Relaxed structures: BaSrHf2O6

Biaxial strain was applied to BaSrHf2O6 in the (001) plane. Positive strain is tensile. The atoms and the rest of the lattice relaxed, so that the only stress is the imposed one.

BaSrHf2O6 (P4/mmm), unstable to distortion according to a learned potential, relaxed in PBEsol (Quantum ESPRESSO):
{"group": "P4/mmm", "cell": {"a": 5.847, "c": 4.132}, "sites": [["Ba", "1b", 0, 0, 0.5], ["Hf", "2f", 0, 0.5, 0], ["O", "2e", 0, 0.5, 0.5], ["O", "4j", 0.253, 0.253, 0], ["Sr", "1d", 0.5, 0.5, 0.5]]}

BaSrHf2O6 (P4/mmm), -0.5% biaxial strain in the (001) plane, relaxed in PBEsol (Quantum ESPRESSO):
{"group": "P4/mmm", "cell": {"a": 5.818, "c": 4.142}, "sites": [["Ba", "1b", 0, 0, 0.5], ["Hf", "2f", 0, 0.5, 0], ["O", "2e", 0, 0.5, 0.5], ["O", "4j", 0.253, 0.253, 0], ["Sr", "1d", 0.5, 0.5, 0.5]]}

BaSrHf2O6 (P4/mmm), -1% biaxial strain in the (001) plane, relaxed in PBEsol (Quantum ESPRESSO):
{"group": "P4/mmm", "cell": {"a": 5.788, "c": 4.151}, "sites": [["Ba", "1b", 0, 0, 0.5], ["Hf", "2f", 0, 0.5, 0], ["O", "2e", 0, 0.5, 0.5], ["O", "4j", 0.2531, 0.2531, 0], ["Sr", "1d", 0.5, 0.5, 0.5]]}

BaSrHf2O6 (P4/mmm), -1.5% biaxial strain in the (001) plane, relaxed in PBEsol (Quantum ESPRESSO):
{"group": "P4/mmm", "cell": {"a": 5.759, "c": 4.161}, "sites": [["Ba", "1b", 0, 0, 0.5], ["Hf", "2f", 0, 0.5, 0], ["O", "2e", 0, 0.5, 0.5], ["O", "4j", 0.2531, 0.2531, 0], ["Sr", "1d", 0.5, 0.5, 0.5]]}

BaSrHf2O6 (P4/mmm), -1.5% biaxial strain in the (001) plane, other dimensions held, relaxed in PBEsol (Quantum ESPRESSO):
{"group": "P4/mmm", "cell": {"a": 5.759, "c": 4.132}, "sites": [["Ba", "1b", 0, 0, 0.5], ["Hf", "2f", 0, 0.5, 0], ["O", "2e", 0, 0.5, 0.5], ["O", "4j", 0.2532, 0.2532, 0], ["Sr", "1d", 0.5, 0.5, 0.5]]}
